Relaxed structures: CaIrO4

Films of CaIrO4 with (010) faces were cut to different thicknesses. Each has the bulk's composition, and bare surfaces. Indices refer to the conventional cell of the ordered crystal (P21/c). The in-plane lattice was held at the bulk's, and all atoms relaxed.

CaIrO4 (P21/c), spin-polarized, relaxed in PBEsol:
{"group": "P2_1/c", "cell": {"a": 5.357, "b": 5.144, "c": 5.068, "beta": 96.32}, "sites": [["Ca", "2a", 0, 0, 0], ["Ir", "2d", 0.5, 0, 0.5], ["O", "4e", 0.1816, 0.6303, 0.9125], ["O", "4e", 0.3817, 0.1795, 0.8097]]}

The (010) surface of CaIrO4 (P21/c), 5.1 Å film, spin-polarized, relaxed in r2SCAN:
12
Lattice="5.1191 -0.0076 0 -0.605 5.3623 0 0 0 17.4188" pbc="T T F"
O 2.05 1.249 6.51
O 0.562 3.504 6.694
Ca 0.199 0.048 7.408
Ir 1.946 2.696 7.568
O 2.877 4.194 7.954
O 3.651 1.696 8.481
O 1.092 1.7 8.938
O 0.318 4.198 9.465
Ir 4.506 2.692 9.85
Ca 2.758 0.044 10.011
O 3.121 3.5 10.725
O 4.609 1.245 10.909

The (010) surface of CaIrO4 (P21/c), 5.1 Å film, spin-polarized, relaxed in PBEsol:
12
Lattice="5.0675 0.0003 0 -0.5907 5.3245 0 0 0 17.4188" pbc="T T F"
O 2.011 1.225 6.509
O 0.587 3.513 6.68
Ca 0.198 0.048 7.405
Ir 1.935 2.675 7.582
O 2.882 4.164 7.97
O 3.58 1.687 8.483
O 1.046 1.687 8.936
O 0.348 4.164 9.449
Ir 4.469 2.675 9.837
Ca 2.731 0.048 10.014
O 3.121 3.513 10.739
O 4.545 1.225 10.91

The (010) surface of CaIrO4 (P21/c), 7.7 Å film, spin-polarized, relaxed in r2SCAN:
18
Lattice="5.1191 -0.0076 0 -0.605 5.3623 0 0 0 19.9906" pbc="T T F"
O 0.686 3.352 6.339
O 2.263 1.395 6.695
Ca -0.255 5.293 7.065
O 2.839 4.386 7.643
Ir 1.878 2.844 7.667
O 0.718 1.534 8.762
O 0.551 4.001 8.785
O 3.21 2.219 9.005
Ca 2.56 -0.004 9.995
Ir -0.303 2.681 9.995
O 1.304 3.136 10.985
O 3.963 1.354 11.205
O 3.796 3.821 11.229
O 1.675 0.969 12.347
Ir 2.636 2.511 12.324
Ca 4.769 0.062 12.925
O 2.251 3.959 13.296
O 3.828 2.002 13.652

The (010) surface of CaIrO4 (P21/c), 7.7 Å film, spin-polarized, relaxed in PBEsol (doubtful):
18
Lattice="5.0675 0.0003 0 -0.5907 5.3245 0 0 0 19.9906" pbc="T T F"
O 0.699 3.392 6.33
O 2.243 1.399 6.687
Ca -0.24 5.273 7.058
Ir 1.866 2.849 7.668
O 2.809 4.405 7.68
O 0.737 1.534 8.755
O 0.532 3.988 8.794
O 3.202 2.241 9.003
Ca 2.534 0 9.995
Ir -0.295 2.662 9.995
O 1.275 3.084 10.988
O 3.945 1.337 11.197
O 3.74 3.79 11.235
O 1.668 0.92 12.311
Ir 2.611 2.476 12.323
Ca 4.717 0.052 12.932
O 2.233 3.926 13.304
O 3.778 1.933 13.66
